YScAuAg (P4mm)

The starting structure is a calculated one from the Alexandria database (agm005182600).

Structure relaxed by r2SCAN in our DFT code. Relaxed separately: PBEsol (our DFT code).

Computing times, on virtual CPUs of a shared Intel Xeon server
Method | k-points | One run
r2SCAN (our DFT code) | 12×12×6 | 1.8 min on 1 CPU
PBEsol (our DFT code) | 12×12×6 | 80 s on 1 CPU
SCAN+rVV10 (VASP) | 12×12×6 | not given
TPSS (VASP) | 12×12×6 | not given
HSE06 (our DFT code) | 10×10×5 | 2 min on 4 CPUs
HISS+SOC (our DFT code) | 10×10×5 | 3.1 min on 16 CPUs
One run is the wall time to compute the 4-atom cell from scratch, at fixed geometry with those k-points, plus any analysis of its bands, orbitals and charges, which differs between methods.

The plasma energy is the unscreened one, from the bands' slopes on the Fermi surface, which was sampled on a fine grid of its own, and not on the k-mesh. It is not the plasmon's energy, which is shifted by transitions between bands. Among metals that have been measured, Drude fits to optical data mostly come within 10% of such values for simple and noble metals. They are up to about 40% lower for transition metals and their compounds, and lower still for strongly correlated ones. The mean over directions is a root mean square. Spin-orbit coupling can matter with Au: in tests on metals with 5d elements, it lowered the plasma energy by 5% typically and 17% at most. The resistivity is only the part that phonons cause in a perfect, ordered crystal, by the Boltzmann equation with harmonic phonons and no thermal expansion. In tests, half of 74 compounds measured 1.1 to 2 times r2SCAN's value, or 1.2 to 2.1 times PBEsol's, in part from their defects. A quarter measured more, carbides often several times as much, and a few about a third less than was computed. Spin-orbit coupling is left out, and can matter with Au: in tests with Ta, W, Re, Ir and Pt, leaving it out put the resistivity 4 to 36% low. The mean over directions is the inverse of the mean conductivity, and is near a polycrystal's value.

data_YScAuAg
_symmetry_space_group_name_H-M 'P4mm'
_symmetry_Int_Tables_number 99
_cell_length_a 3.491
_cell_length_b 3.491
_cell_length_c 7.043
_cell_angle_alpha 90
_cell_angle_beta 90
_cell_angle_gamma 90
loop_
_atom_site_label
_atom_site_fract_x
_atom_site_fract_y
_atom_site_fract_z
Sc1 0 0 0.4899
Y1 0 0 0.0005
Ag1 0.5 0.5 0.7186
Au1 0.5 0.5 0.272

Formation energy (eV/atom): r2SCAN gives −0.613, PBEsol gives −0.590
Volume per atom (Å³): r2SCAN gives 21.47, PBEsol gives 20.84
Resistivity from phonons at 300 K (mean over directions), in μΩ cm: r2SCAN gives 29.3, PBEsol gives 32.8
Drude plasma energy (mean over directions), in eV: r2SCAN gives 4.68, PBEsol gives 4.46

It has no band gap in r2SCAN, and the states at the Fermi level are mainly Sc d and Y d. It has none in HSE06 or HISS+SOC either.

At 0 K, r2SCAN finds no imaginary vibration in a supercell of 128 atoms.